Relaxed structures: YB4

The amount of S in YB4 was varied, by putting it in place of one B atom (site 2 of 3) in cells of 40 and 20 atoms. In each cell the atoms and the lattice relaxed.

S substituting for B (site 2 of 3) in YB4 (P4/mbm), 3.12% S, relaxed in r2SCAN:
{"group": "Imm2", "cell": {"a": 8.132, "b": 10.082, "c": 10.084}, "sites": [["B", "2a", 0, 0, 0.4128], ["B", "2a", 0, 0, 0.5884], ["B", "2b", 0, 0.5, 0.1074], ["B", "4d", 0, 0.0869, 0.9993], ["B", "4d", 0, 0.1421, 0.3182], ["B", "4d", 0, 0.1439, 0.6827], ["B", "4d", 0, 0.1798, 0.8579], ["B", "4d", 0, 0.1809, 0.1419], ["B", "4d", 0, 0.3182, 0.3557], ["B", "4d", 0, 0.32, 0.6423], ["B", "4d", 0, 0.348, 0.8142], ["B", "4d", 0, 0.3533, 0.1813], ["B", "4d", 0, 0.4118, 0.4991], ["B", "8e", 0.1488, 0.2482, 0.25], ["B", "8e", 0.1511, 0.2494, 0.7505], ["S", "2b", 0, 0.5, 0.9153], ["Y", "4c", 0.2386, 0, 0.1755], ["Y", "4c", 0.2485, 0.5, 0.3156], ["Y", "8e", 0.2352, 0.1895, 0.5017]]}

S substituting for B (site 2 of 3) in YB4 (P4/mbm), 3.12% S, relaxed in PBEsol:
{"group": "Imm2", "cell": {"a": 8.076, "b": 10.028, "c": 10.024}, "sites": [["B", "2a", 0, 0, 0.4134], ["B", "2a", 0, 0, 0.5878], ["B", "2b", 0, 0.5, 0.1056], ["B", "4d", 0, 0.0863, 0.9994], ["B", "4d", 0, 0.1417, 0.3183], ["B", "4d", 0, 0.1434, 0.6825], ["B", "4d", 0, 0.1795, 0.8583], ["B", "4d", 0, 0.1805, 0.1414], ["B", "4d", 0, 0.3187, 0.356], ["B", "4d", 0, 0.3204, 0.6423], ["B", "4d", 0, 0.3488, 0.8153], ["B", "4d", 0, 0.3535, 0.1807], ["B", "4d", 0, 0.4123, 0.4991], ["B", "8e", 0.1488, 0.2483, 0.2498], ["B", "8e", 0.151, 0.2493, 0.7505], ["S", "2b", 0, 0.5, 0.9167], ["Y", "4c", 0.2388, 0, 0.1767], ["Y", "4c", 0.2488, 0.5, 0.3149], ["Y", "8e", 0.2348, 0.1907, 0.5015]]}

S substituting for B (site 2 of 3) in YB4 (P4/mbm), 6.25% S, relaxed in r2SCAN:
20
Lattice="0.0056 0.0056 -4.1005 0.0044 -7.1668 0.0098 -7.1668 0.0044 0.0098" pbc="T T T"
Y -5.973 -2.365 -4.063
Y -2.108 -1.41 -4.056
Y -5.013 -5.667 -4.047
B -3.611 -3.535 -3.263
B -7.142 -0.003 -3.263
B -2.807 -6.37 -2.176
B -1.23 -6.916 -2.028
B -6.906 -5.895 -2.013
B -3.352 -4.794 -2.028
B -6.557 -4.215 -2.025
B -4.874 -3.855 -2.021
B -2.336 -3.303 -2.023
B -0.656 -2.954 -2.035
B -3.845 -2.395 -2.019
B -0.296 -1.271 -2.031
B -6.003 -0.238 -2.019
S -4.199 -0.591 -1.874
B -0.002 -7.161 -0.785
B -3.597 -3.566 -0.785
Y -1.358 -4.922 0.003

S substituting for B (site 2 of 3) in YB4 (P4/mbm), 6.25% S, relaxed in PBEsol:
20
Lattice="0.0055 0.0055 -4.0723 0.0128 -7.1229 0.0096 -7.1229 0.0128 0.0096" pbc="T T T"
Y -4.988 -5.62 -4.019
Y -5.921 -2.332 -4.033
Y -2.087 -1.411 -4.029
B -3.583 -3.512 -3.24
B -7.102 0.007 -3.24
B -2.801 -6.347 -2.166
B -1.222 -6.876 -2.016
B -6.86 -5.845 -2
B -3.33 -4.768 -2.016
B -6.517 -4.175 -2.014
B -4.845 -3.821 -2.007
B -2.311 -3.283 -2.009
B -0.642 -2.94 -2.024
B -3.815 -2.363 -2.006
B -0.288 -1.268 -2.017
B -5.953 -0.225 -2.006
S -4.16 -0.57 -1.846
B 0.003 -7.115 -0.781
B -3.569 -3.543 -0.781
Y -1.35 -4.896 0.004
